Relaxed structures: HfMoN

The amount of Zr in HfMoN was varied, by putting it in place of one Hf atom in cells of 24 and 12 atoms. In each cell the atoms and the lattice relaxed.

HfMoN (P4/nmm), relaxed in r2SCAN+SOC:
{"group": "P4/nmm", "origin": 2, "cell": {"a": 3.178, "c": 7.799}, "sites": [["Hf", "2c", 0.25, 0.25, 0.8418], ["Mo", "2c", 0.25, 0.25, 0.4146], ["N", "2c", 0.25, 0.25, 0.1299]]}

HfMoN (P4/nmm), relaxed in HISS:
{"group": "P4/nmm", "origin": 2, "cell": {"a": 3.165, "c": 7.766}, "sites": [["Hf", "2c", 0.25, 0.25, 0.8412], ["Mo", "2c", 0.25, 0.25, 0.4157], ["N", "2c", 0.25, 0.25, 0.1302]]}

Zr substituting for Hf in HfMoN (P4/nmm), 12.5% Zr, relaxed in r2SCAN:
{"group": "I4mm", "cell": {"a": 6.367, "c": 15.606}, "sites": [["Hf", "2a", 0, 0, 0.5785], ["Hf", "4b", 0, 0.5, 0.0789], ["Hf", "8c", 0.25, 0.25, 0.4211], ["Mo", "2a", 0, 0, 0.2933], ["Mo", "2a", 0, 0, 0.7921], ["Mo", "4b", 0, 0.5, 0.2927], ["Mo", "8c", 0.2498, 0.2498, 0.2074], ["N", "2a", 0, 0, 0.4352], ["N", "2a", 0, 0, 0.9334], ["N", "4b", 0, 0.5, 0.4349], ["N", "8c", 0.248, 0.248, 0.5652], ["Zr", "2a", 0, 0, 0.0796]]}

Zr substituting for Hf in HfMoN (P4/nmm), 12.5% Zr, relaxed in PBEsol:
{"group": "I4mm", "cell": {"a": 6.343, "c": 15.441}, "sites": [["Hf", "2a", 0, 0, 0.5776], ["Hf", "4b", 0, 0.5, 0.0779], ["Hf", "8c", 0.25, 0.25, 0.9222], ["Mo", "2a", 0, 0, 0.2934], ["Mo", "2a", 0, 0, 0.7923], ["Mo", "4b", 0, 0.5, 0.2929], ["Mo", "8c", 0.2498, 0.2498, 0.2072], ["N", "2a", 0, 0, 0.4341], ["N", "2a", 0, 0, 0.9326], ["N", "4b", 0, 0.5, 0.4339], ["N", "8c", 0.2483, 0.2483, 0.5662], ["Zr", "2a", 0, 0, 0.0783]]}

Zr substituting for Hf in HfMoN (P4/nmm), 12.5% Zr, relaxed in r2SCAN+SOC:
{"group": "I4mm", "cell": {"a": 6.366, "c": 15.598}, "sites": [["Hf", "2a", 0, 0, 0.5784], ["Hf", "4b", 0, 0.5, 0.0788], ["Hf", "8c", 0.2499, 0.2499, 0.4212], ["Mo", "2a", 0, 0, 0.2933], ["Mo", "2a", 0, 0, 0.7921], ["Mo", "4b", 0, 0.5, 0.2928], ["Mo", "8c", 0.2498, 0.2498, 0.2074], ["N", "2a", 0, 0, 0.4352], ["N", "2a", 0, 0, 0.9334], ["N", "4b", 0, 0.5, 0.4349], ["N", "8c", 0.248, 0.248, 0.5652], ["Zr", "2a", 0, 0, 0.0795]]}

Zr substituting for Hf in HfMoN (P4/nmm), 12.5% Zr, relaxed in HISS:
{"group": "I4mm", "cell": {"a": 6.333, "c": 15.547}, "sites": [["Hf", "2a", 0, 0, 0.579], ["Hf", "4b", 0, 0.5, 0.0794], ["Hf", "8c", 0.2499, 0.2499, 0.4206], ["Mo", "2a", 0, 0, 0.2928], ["Mo", "2a", 0, 0, 0.7916], ["Mo", "4b", 0, 0.5, 0.2922], ["Mo", "8c", 0.2497, 0.2497, 0.2079], ["N", "2a", 0, 0, 0.4353], ["N", "2a", 0, 0, 0.9337], ["N", "4b", 0, 0.5, 0.4349], ["N", "8c", 0.2486, 0.2486, 0.5652], ["Zr", "2a", 0, 0, 0.08]]}

Zr substituting for Hf in HfMoN (P4/nmm), 12.5% Zr, relaxed in HSE06:
{"group": "I4mm", "cell": {"a": 6.35, "c": 15.556}, "sites": [["Hf", "2a", 0, 0, 0.5783], ["Hf", "4b", 0, 0.5, 0.0788], ["Hf", "8c", 0.25, 0.25, 0.4212], ["Mo", "2a", 0, 0, 0.293], ["Mo", "2a", 0, 0, 0.7918], ["Mo", "4b", 0, 0.5, 0.2924], ["Mo", "8c", 0.2497, 0.2497, 0.2077], ["N", "2a", 0, 0, 0.4349], ["N", "2a", 0, 0, 0.9333], ["N", "4b", 0, 0.5, 0.4345], ["N", "8c", 0.2485, 0.2485, 0.5656], ["Zr", "2a", 0, 0, 0.0793]]}

Zr substituting for Hf in HfMoN (P4/nmm), 25% Zr, relaxed in r2SCAN:
12
Lattice="-3.1849 3.1849 0 -3.1849 -3.1849 0 3.1849 0 7.8196" pbc="T T T"
N -3.185 -1.592 1.019
N -3.185 1.592 1.019
Zr -4.777 0 1.243
Hf -1.592 0 1.237
Mo -3.185 -1.592 3.244
Mo -3.185 1.592 3.244
Mo -1.592 0 4.573
Mo 1.592 0 4.585
Hf 0 -1.592 6.582
Hf 0 1.592 6.582
N -1.592 0 6.782
N 1.592 0 6.807

Zr substituting for Hf in HfMoN (P4/nmm), 25% Zr, relaxed in PBEsol:
12
Lattice="-3.1759 3.1759 0 -3.1759 -3.1759 0 3.1759 0 7.7193" pbc="T T T"
N -3.176 -1.588 1.026
N -3.176 1.588 1.026
Zr -4.764 0 1.204
Hf -1.588 0 1.203
Mo -3.176 -1.588 3.202
Mo -3.176 1.588 3.202
Mo -1.588 0 4.514
Mo 1.588 0 4.525
Hf 0 -1.588 6.519
Hf 0 1.588 6.519
N -1.588 0 6.677
N 1.588 0 6.7

Zr substituting for Hf in HfMoN (P4/nmm), 25% Zr, relaxed in r2SCAN+SOC:
12
Lattice="-3.1846 3.1846 0 -3.1846 -3.1846 0 3.1846 0 7.8157" pbc="T T T"
N -3.185 -1.592 1.018
N -3.185 1.592 1.018
Zr -4.777 0 1.242
Hf -1.592 0 1.236
Mo -3.185 -1.592 3.243
Mo -3.185 1.592 3.243
Mo -1.592 0 4.571
Mo 1.592 0 4.583
Hf 0 -1.592 6.579
Hf 0 1.592 6.579
N -1.592 0 6.778
N 1.592 0 6.804

Zr substituting for Hf in HfMoN (P4/nmm), 25% Zr, relaxed in HISS:
12
Lattice="-3.1694 3.1694 0 -3.1694 -3.1694 0 3.1694 0 7.7766" pbc="T T T"
N -3.169 -1.585 1.016
N -3.169 1.585 1.016
Zr -4.754 0 1.238
Hf -1.585 0 1.235
Mo -3.169 -1.585 3.235
Mo -3.169 1.585 3.235
Mo -1.585 0 4.539
Mo 1.585 0 4.549
Hf 0 -1.585 6.541
Hf 0 1.585 6.541
N -1.585 0 6.747
N 1.585 0 6.767

Zr substituting for Hf in HfMoN (P4/nmm), 25% Zr, relaxed in HSE06:
12
Lattice="-3.1757 3.1757 0 -3.1757 -3.1757 0 3.1757 0 7.791" pbc="T T T"
N -3.176 -1.588 1.022
N -3.176 1.588 1.022
Zr -4.764 0 1.236
Hf -1.588 0 1.233
Mo -3.176 -1.588 3.237
Mo -3.176 1.588 3.237
Mo -1.588 0 4.55
Mo 1.588 0 4.562
Hf 0 -1.588 6.559
Hf 0 1.588 6.559
N -1.588 0 6.755
N 1.588 0 6.776
